Crystal record: PdCd2Al (Pm)

PdCd2Al was built from NiCd2Al (Pm; itself made from AuAl by substitution) by replacing Ni by Pd.

PBEsol: plane-wave DFT (Quantum ESPRESSO), gave the structure
MACE-MPA-0: machine-learned potential, relaxed for itself

Computing times, on virtual CPUs of a shared server
Method | k-points | One run
PBEsol (Quantum ESPRESSO) | 6×13×6 | 2.7 min on 8 CPUs
r2SCAN (VASP) | 6×13×6 | not given
MACE-MPA-0 | n/a | under 1 s on 1 CPU
One run is the wall time to compute the 8-atom cell from scratch, at fixed geometry with those k-points, plus any analysis of its bands, orbitals and charges, which differs between methods.

The density of states is a broadened average over interpolated bands, and can be 20% or more from the value at the Fermi level itself.

data_PdCd2Al
_symmetry_space_group_name_H-M 'Pm'
_symmetry_Int_Tables_number 6
_cell_length_a 6.786
_cell_length_b 3.171
_cell_length_c 6.815
_cell_angle_alpha 90
_cell_angle_beta 95.21
_cell_angle_gamma 90
loop_
_atom_site_label
_atom_site_fract_x
_atom_site_fract_y
_atom_site_fract_z
Al1 0.5768 0.5 0.8236
Al2 0.5245 0 0.1754
Pd1 0.6417 0 0.5461
Pd2 0.8248 0 0.9854
Cd1 0.8866 0.5 0.3223
Cd2 0.0473 0 0.6716
Cd3 0.3129 0.5 0.4545
Cd4 0.1855 0.5 0.0212

Property | Method and value
Formation energy (eV/atom) | PBEsol gives −0.275, MACE-MPA-0 gives −0.273
Volume per atom (Å³) | PBEsol gives 18.26, MACE-MPA-0 gives 19.34
Bulk modulus (GPa) | MACE-MPA-0 gives 56
Density of states at E_F (states/eV per atom) | PBEsol gives 0.36

It has no band gap in PBEsol.

At 0 K, MACE-MPA-0 finds no imaginary vibration in a supercell of 16 atoms.